Relaxed structures: Na2GeO3

In Na2GeO3, one Ge atom in 6 was replaced by Al, Ga or Sb. All runs used one cell of 36 atoms, in which the atoms and the lattice relaxed.

Na2GeO3 (Cm), relaxed in PBEsol (VASP):
{"group": "Cm", "cell": {"a": 6.254, "b": 10.874, "c": 4.909, "beta": 90.01}, "sites": [["Ge", "2a", 0.1641, 0, 0.9654], ["Ge", "2a", 0.3358, 0.5, 0.4654], ["Na", "4b", 0.1605, 0.3327, 0.0003], ["Na", "4b", 0.3395, 0.1673, 0.5004], ["O", "2a", 0.1058, 0, 0.5991], ["O", "2a", 0.3941, 0.5, 0.099], ["O", "4b", 0.2038, 0.363, 0.5251], ["O", "4b", 0.2963, 0.137, 0.0251]]}

Al substituting for Ge in Na2GeO3 (Cm), 1 in 6, spin-polarized, relaxed in PBEsol (VASP):
36
Lattice="0 -6.2852 -4.9323 -5.3901 3.1442 -4.9344 5.3901 3.1442 -4.9344" pbc="T T T"
O 0 0.653 -14.279
Ge 0 1.019 -12.484
O 0 -0.669 -11.836
Ge 0 -1.03 -10.036
Ge 0 5.26 -10.038
Na -3.589 -1.029 -9.873
Na 3.589 -1.029 -9.873
Na -1.81 2.129 -9.851
Na 1.81 2.129 -9.851
O -1.48 -1.869 -9.738
O 1.48 -1.869 -9.738
O 0 0.667 -9.404
Ge 0 1.028 -7.601
Na -1.763 -2.139 -7.401
Na 1.763 -2.139 -7.401
Na -3.608 1.005 -7.393
Na 3.608 1.005 -7.393
Na -1.803 4.156 -7.414
Na 1.803 4.156 -7.414
O -1.484 -4.413 -7.256
O 1.484 -4.413 -7.256
O -3.903 -1.288 -7.252
O 3.903 -1.288 -7.252
O -1.486 1.88 -7.321
O 1.486 1.88 -7.321
O 0 -0.615 -6.907
Al 0 -0.929 -5.144
Na -1.787 2.145 -4.955
Na 1.787 2.145 -4.955
O -1.401 -1.914 -4.79
O 1.401 -1.914 -4.79
O -3.904 1.274 -4.818
O 3.904 1.274 -4.818
O 0 0.686 -4.419
Ge 0 1.04 -2.648
O 0 -0.641 -1.955

Ga substituting for Ge in Na2GeO3 (Cm), 1 in 6, spin-polarized, relaxed in PBEsol (VASP):
36
Lattice="0 -6.3022 -4.9328 -5.4044 3.154 -4.9366 5.4044 3.154 -4.9366" pbc="T T T"
O 0 0.648 -14.284
Ge 0 1.015 -12.488
O 0 -0.672 -11.839
Ge 0 5.281 -10.055
Ge 0 -1.033 -10.035
Na -3.587 -1.051 -9.853
Na 3.587 -1.051 -9.853
Na -1.793 2.147 -9.867
Na 1.793 2.147 -9.867
O -1.479 -1.876 -9.742
O 1.479 -1.876 -9.742
O 0 0.672 -9.422
Ge 0 1.023 -7.615
Na -1.773 -2.142 -7.388
Na 1.773 -2.142 -7.388
Na -3.606 1.003 -7.39
Na 3.606 1.003 -7.39
Na -1.808 4.176 -7.42
Na 1.808 4.176 -7.42
O -3.92 -1.294 -7.261
O 3.92 -1.294 -7.261
O -1.48 1.892 -7.335
O 1.48 1.892 -7.335
O -1.487 -4.418 -7.223
O 1.487 -4.418 -7.223
O 0 -0.637 -6.974
Ga 0 -0.952 -5.112
Na -1.791 2.16 -4.968
Na 1.791 2.16 -4.968
O -1.488 -1.945 -4.78
O 1.488 -1.945 -4.78
O -3.917 1.285 -4.833
O 3.917 1.285 -4.833
O 0 0.766 -4.414
Ge 0 1.061 -2.636
O 0 -0.635 -1.97

Sb substituting for Ge in Na2GeO3 (Cm), 1 in 6, spin-polarized, relaxed in PBEsol (VASP):
36
Lattice="0 -6.3777 -4.9447 -5.497 3.1417 -4.8852 5.497 3.1417 -4.8852" pbc="T T T"
Ge 0 0.945 -12.445
O 0 -0.736 -11.766
Ge 0 -1.106 -9.964
Ge 0 5.254 -9.995
Na -3.612 -1.164 -9.796
Na 3.612 -1.164 -9.796
Na -1.745 2.089 -9.81
Na 1.745 2.089 -9.81
O -1.484 -1.947 -9.678
O 1.484 -1.947 -9.678
O 0 0.582 -9.297
Ge 0 0.994 -7.502
Na -1.86 -2.207 -7.341
Na 1.86 -2.207 -7.341
O -4.014 -1.349 -7.278
O 4.014 -1.349 -7.278
Na -3.579 0.927 -7.328
Na 3.579 0.927 -7.328
Na -1.825 4.16 -7.345
Na 1.825 4.16 -7.345
O -1.522 -4.491 -7.209
O 1.522 -4.491 -7.209
O -1.485 1.848 -7.24
O 1.485 1.848 -7.24
O 0 -0.693 -6.831
O -1.713 -2.045 -4.904
O 1.713 -2.045 -4.904
Sb 0 -1.124 -4.861
Na -1.862 2.178 -4.907
Na 1.862 2.178 -4.907
O -4.007 1.27 -4.826
O 4.007 1.27 -4.826
O 0 -5.736 -4.468
O 0 0.884 -4.41
Ge 0 1.135 -2.591
O 0 -0.614 -2.02
